Relaxed structures: ScAlO3

In ScAlO3, one Al atom in 8 was replaced by In or Pb. All runs used one cell of 40 atoms, in which the atoms and the lattice relaxed.

In substituting for Al in ScAlO3 (R32), 1 in 8, relaxed in PBEsol (Quantum ESPRESSO):
{"group": "R3", "cell": {"a": 10.201, "c": 13.687}, "sites": [["Al", "3a", 0, 0, 0.8946], ["Al", "9b", 0.0008, 0.5007, 0.1038], ["Al", "9b", 0.169, 0.8304, 0.2328], ["In", "3a", 0, 0, 0.1121], ["O", "9b", 0.0004, 0.6406, 0.0028], ["O", "9b", 0.0025, 0.8349, 0.8315], ["O", "9b", 0.0033, 0.8406, 0.5015], ["O", "9b", 0.0044, 0.3365, 0.8317], ["O", "9b", 0.0251, 0.1906, 0.3314], ["O", "9b", 0.1459, 0.6698, 0.8361], ["O", "9b", 0.1511, 0.0101, 0.9917], ["O", "9b", 0.1683, 0.4737, 0.3329], ["Sc", "3a", 0, 0, 0.3948], ["Sc", "3a", 0, 0, 0.6058], ["Sc", "9b", 0.0026, 0.5026, 0.6073], ["Sc", "9b", 0.0057, 0.5026, 0.3942]]}

Pb substituting for Al in ScAlO3 (R32), 1 in 8, spin-polarized, relaxed in PBEsol (Quantum ESPRESSO):
{"group": "R3", "cell": {"a": 10.266, "c": 13.682}, "sites": [["Al", "3a", 0, 0, 0.8955], ["Al", "9b", 0.1656, 0.8321, 0.4379], ["Al", "9b", 0.171, 0.3421, 0.2335], ["O", "9b", 0.0019, 0.8368, 0.8314], ["O", "9b", 0.004, 0.337, 0.8305], ["O", "9b", 0.0056, 0.8438, 0.5014], ["O", "9b", 0.0242, 0.1886, 0.3277], ["O", "9b", 0.0278, 0.6942, 0.3372], ["O", "9b", 0.1287, 0.67, 0.8352], ["O", "9b", 0.1537, 0.0134, 0.9904], ["O", "9b", 0.169, 0.4737, 0.3326], ["Pb", "3a", 0, 0, 0.1247], ["Sc", "3a", 0, 0, 0.3938], ["Sc", "3a", 0, 0, 0.6056], ["Sc", "9b", 0.0056, 0.5055, 0.6086], ["Sc", "9b", 0.0079, 0.5035, 0.3937]]}
